Relaxed structures: BaNiF6

Biaxial strain was applied to BaNiF6 in the (0001) plane. Positive strain is tensile. The atoms and the rest of the lattice relaxed, so that the only stress is the imposed one.

BaNiF6 (R-3m), relaxed in HSE06 (VASP):
{"group": "R-3m", "cell": {"a": 7.363, "c": 7.007}, "sites": [["Ba", "3a", 0, 0, 0], ["F", "18h", 0.1103, 0.5551, 0.3175], ["Ni", "3b", 0, 0, 0.5]]}

BaNiF6 (R-3m), relaxed in PBEsol (GPAW):
{"group": "R-3m", "cell": {"a": 7.321, "c": 6.928}, "sites": [["Ba", "3a", 0, 0, 0], ["F", "18h", 0.1072, 0.5536, 0.3208], ["Ni", "3b", 0, 0, 0.5]]}

BaNiF6 (R-3m), relaxed in r2SCAN-L (VASP):
{"group": "R-3m", "cell": {"a": 7.31, "c": 6.952}, "sites": [["Ba", "3a", 0, 0, 0], ["F", "18h", 0.1062, 0.5531, 0.3207], ["Ni", "3b", 0, 0, 0.5]]}

BaNiF6 (R-3m), +1.5% biaxial strain in the (0001) plane, relaxed in HSE06 (VASP):
{"group": "R-3m", "cell": {"a": 7.478, "c": 6.952}, "sites": [["Ba", "3a", 0, 0, 0], ["F", "18h", 0.1102, 0.2203, 0.6518], ["Ni", "3b", 0, 0, 0.5]]}

BaNiF6 (R-3m), +1.5% biaxial strain in the (0001) plane, relaxed in PBEsol (GPAW):
{"group": "R-3m", "cell": {"a": 7.432, "c": 6.881}, "sites": [["Ba", "3a", 0, 0, 0], ["F", "18h", 0.1097, 0.5548, 0.3215], ["Ni", "3b", 0, 0, 0.5]]}

BaNiF6 (R-3m), +1.5% biaxial strain in the (0001) plane, relaxed in r2SCAN (VASP):
{"group": "R-3m", "cell": {"a": 7.417, "c": 6.915}, "sites": [["Ba", "3a", 0, 0, 0], ["F", "18h", 0.1094, 0.5547, 0.3198], ["Ni", "3b", 0, 0, 0.5]]}

BaNiF6 (R-3m), +1.5% biaxial strain in the (0001) plane, relaxed in r2SCAN-L (VASP):
{"group": "R-3m", "cell": {"a": 7.419, "c": 6.903}, "sites": [["Ba", "3a", 0, 0, 0], ["F", "18h", 0.1084, 0.5542, 0.3213], ["Ni", "3b", 0, 0, 0.5]]}

BaNiF6 (R-3m), +1.5% biaxial strain in the (0001) plane, relaxed in LDA (SIESTA):
{"group": "R-3m", "cell": {"a": 7.249, "c": 6.757}, "sites": [["Ba", "3a", 0, 0, 0], ["F", "18h", 0.1059, 0.5529, 0.3229], ["Ni", "3b", 0, 0, 0.5]]}

BaNiF6 (R-3m), +3% biaxial strain in the (0001) plane, relaxed in HSE06 (VASP):
{"group": "R-3m", "cell": {"a": 7.588, "c": 6.909}, "sites": [["Ba", "3a", 0, 0, 0], ["F", "18h", 0.1088, 0.2176, 0.6526], ["Ni", "3b", 0, 0, 0.5]]}

BaNiF6 (R-3m), +3% biaxial strain in the (0001) plane, relaxed in PBEsol (GPAW):
{"group": "R-3m", "cell": {"a": 7.542, "c": 6.841}, "sites": [["Ba", "3a", 0, 0, 0], ["F", "18h", 0.1105, 0.2211, 0.6554], ["Ni", "3b", 0, 0, 0.5]]}

BaNiF6 (R-3m), +3% biaxial strain in the (0001) plane, relaxed in r2SCAN (VASP):
{"group": "R-3m", "cell": {"a": 7.527, "c": 6.874}, "sites": [["Ba", "3a", 0, 0, 0], ["F", "18h", 0.1107, 0.2213, 0.6538], ["Ni", "3b", 0, 0, 0.5]]}

BaNiF6 (R-3m), +3% biaxial strain in the (0001) plane, relaxed in r2SCAN-L (VASP):
{"group": "R-3m", "cell": {"a": 7.529, "c": 6.862}, "sites": [["Ba", "3a", 0, 0, 0], ["F", "18h", 0.111, 0.5555, 0.3219], ["Ni", "3b", 0, 0, 0.5]]}

BaNiF6 (R-3m), +3% biaxial strain in the (0001) plane, relaxed in LDA (SIESTA):
{"group": "R-3m", "cell": {"a": 7.356, "c": 6.715}, "sites": [["Ba", "3a", 0, 0, 0], ["F", "18h", 0.1081, 0.5541, 0.3232], ["Ni", "3b", 0, 0, 0.5]]}

BaNiF6 (R-3m), +4.5% biaxial strain in the (0001) plane, relaxed in HSE06 (VASP):
{"group": "R-3m", "cell": {"a": 7.699, "c": 6.87}, "sites": [["Ba", "3a", 0, 0, 0], ["F", "18h", 0.1074, 0.2148, 0.6534], ["Ni", "3b", 0, 0, 0.5]]}

BaNiF6 (R-3m), +4.5% biaxial strain in the (0001) plane, relaxed in PBEsol (GPAW):
{"group": "R-3m", "cell": {"a": 7.651, "c": 6.802}, "sites": [["Ba", "3a", 0, 0, 0], ["F", "18h", 0.1092, 0.2184, 0.6561], ["Ni", "3b", 0, 0, 0.5]]}

BaNiF6 (R-3m), +4.5% biaxial strain in the (0001) plane, relaxed in r2SCAN (VASP):
{"group": "R-3m", "cell": {"a": 7.636, "c": 6.838}, "sites": [["Ba", "3a", 0, 0, 0], ["F", "18h", 0.1093, 0.2187, 0.6544], ["Ni", "3b", 0, 0, 0.5]]}

BaNiF6 (R-3m), +4.5% biaxial strain in the (0001) plane, relaxed in r2SCAN-L (VASP):
{"group": "R-3m", "cell": {"a": 7.638, "c": 6.823}, "sites": [["Ba", "3a", 0, 0, 0], ["F", "18h", 0.1099, 0.2197, 0.6558], ["Ni", "3b", 0, 0, 0.5]]}

BaNiF6 (R-3m), +4.5% biaxial strain in the (0001) plane, relaxed in LDA (SIESTA):
{"group": "R-3m", "cell": {"a": 7.463, "c": 6.676}, "sites": [["Ba", "3a", 0, 0, 0], ["F", "18h", 0.1106, 0.5553, 0.3236], ["Ni", "3b", 0, 0, 0.5]]}

BaNiF6 (R-3m), +4.5% biaxial strain in the (0001) plane, other dimensions held, relaxed in HSE06 (VASP):
{"group": "R-3m", "cell": {"a": 7.699, "c": 7.003}, "sites": [["Ba", "3a", 0, 0, 0], ["F", "18h", 0.1072, 0.2144, 0.6515], ["Ni", "3b", 0, 0, 0.5]]}

BaNiF6 (R-3m), +4.5% biaxial strain in the (0001) plane, other dimensions held, relaxed in PBEsol (GPAW):
{"group": "R-3m", "cell": {"a": 7.651, "c": 6.928}, "sites": [["Ba", "3a", 0, 0, 0], ["F", "18h", 0.1089, 0.2177, 0.6546], ["Ni", "3b", 0, 0, 0.5]]}

BaNiF6 (R-3m), +4.5% biaxial strain in the (0001) plane, other dimensions held, relaxed in r2SCAN (VASP):
{"group": "R-3m", "cell": {"a": 7.636, "c": 6.96}, "sites": [["Ba", "3a", 0, 0, 0], ["F", "18h", 0.1091, 0.2181, 0.6529], ["Ni", "3b", 0, 0, 0.5]]}

BaNiF6 (R-3m), +4.5% biaxial strain in the (0001) plane, other dimensions held, relaxed in r2SCAN-L (VASP):
{"group": "R-3m", "cell": {"a": 7.638, "c": 6.952}, "sites": [["Ba", "3a", 0, 0, 0], ["F", "18h", 0.1096, 0.2191, 0.6544], ["Ni", "3b", 0, 0, 0.5]]}

BaNiF6 (R-3m), +4.5% biaxial strain in the (0001) plane, other dimensions held, relaxed in LDA (SIESTA):
{"group": "R-3m", "cell": {"a": 7.463, "c": 6.804}, "sites": [["Ba", "3a", 0, 0, 0], ["F", "18h", 0.1109, 0.2218, 0.6558], ["Ni", "3b", 0, 0, 0.5]]}
